CdMoN2 (P63mc)

This crystal was modelled from ZnMoN2 (P63mc) by replacing Zn by Cd.

Structure relaxed by r2SCAN in the program VASP. Also run on that structure: RPA@r2SCAN (VASP). Relaxed separately: the machine-learned potential PET-OMAD-S.

Computing times, on virtual CPUs of a shared AMD EPYC server
Method | k-points | One run
r2SCAN (VASP) | 14×14×3 | not given
SCAN (VASP) | 14×14×3 | not given
HSE06 (VASP) | 14×14×4 | not given
RPA@r2SCAN (VASP) | n/a | not given
PET-OMAD-S | n/a | under 1 s on 1 CPU
PBEsol+DMFT (w2dynamics) | 20×20×4 | 15 min on 8 CPUs
One run is the wall time to compute the 8-atom cell from scratch, at fixed geometry with those k-points, plus any analysis of its bands, orbitals and charges, which differs between methods. HSE06 (VASP) takes its exact exchange from every second k-point along each axis. The RPA's time for a cell covers about twenty starts of its program, on the primitive cell and several k-meshes, which count as one run. DMFT's k-points and times are for primitive cells, which can have fewer atoms, and one run covers its bands and all the iterations of its loop.

The RPA's numerical error is about 5 meV per atom in a crystal with a clear gap and 15 in one without, or at times three times that, so it doesn't resolve smaller differences. Optical values are for the mean permittivity over polarisations, from direct transitions, broadened by 0.1 eV or more, and lack excitons, local fields and phonons. They have a k-mesh of their own (26×26×6), which can leave them a few per cent off. Free electrons have Gaussian fillings of 0.2 eV here, and an assumed damping of 0.1 eV. In tests on known metals, the reflectance of orange or red light was typically 5 points off, but up to 30 in coloured ones such as copper and gold. In tests on known crystals, the index and extinction at 193 nm were typically 0.1 off, and at times 0.6.

data_CdMoN2
_symmetry_space_group_name_H-M 'P63mc'
_symmetry_Int_Tables_number 186
_cell_length_a 2.968
_cell_length_b 2.968
_cell_length_c 12.599
_cell_angle_alpha 90
_cell_angle_beta 90
_cell_angle_gamma 120
loop_
_atom_site_label
_atom_site_fract_x
_atom_site_fract_y
_atom_site_fract_z
N1 0.6667 0.3333 0.13
N2 0.6667 0.3333 0.3233
Cd1 0.6667 0.3333 0.4943
Mo1 0.3333 0.6667 0.2299

At 0 K, PET-OMAD-S finds no imaginary vibration in a supercell of 32 atoms.

Property | Method and value
Formation energy (eV/atom) | r2SCAN gives −0.211, RPA@r2SCAN gives −0.055, PET-OMAD-S gives −0.220
Volume per atom (Å³) | r2SCAN gives 12.01, PET-OMAD-S gives 11.67
Reflectance at 589 nm (%) | r2SCAN gives 37.6
Refractive index at 589 nm | r2SCAN gives 3.49
Extinction coefficient at 193 nm | r2SCAN gives 2.26

It has no band gap in r2SCAN, and the states at the Fermi level are mainly Mo d and N p. It has none in HSE06 either. LDA in the program Quantum ESPRESSO disagrees on the formation energy, giving −0.420 eV/atom. Dynamical mean-field theory (PBEsol+DMFT in w2dynamics; U = 3.7 eV and J = 0.53 eV on Mo d; a static U of 6 eV on N p) describes the paramagnet at 600 K. Such results depend on U and J, and some true Mott insulators stay metals. The paramagnet is a Fermi liquid. It has a mass enhancement of 1.0 and no large unscreened d moment.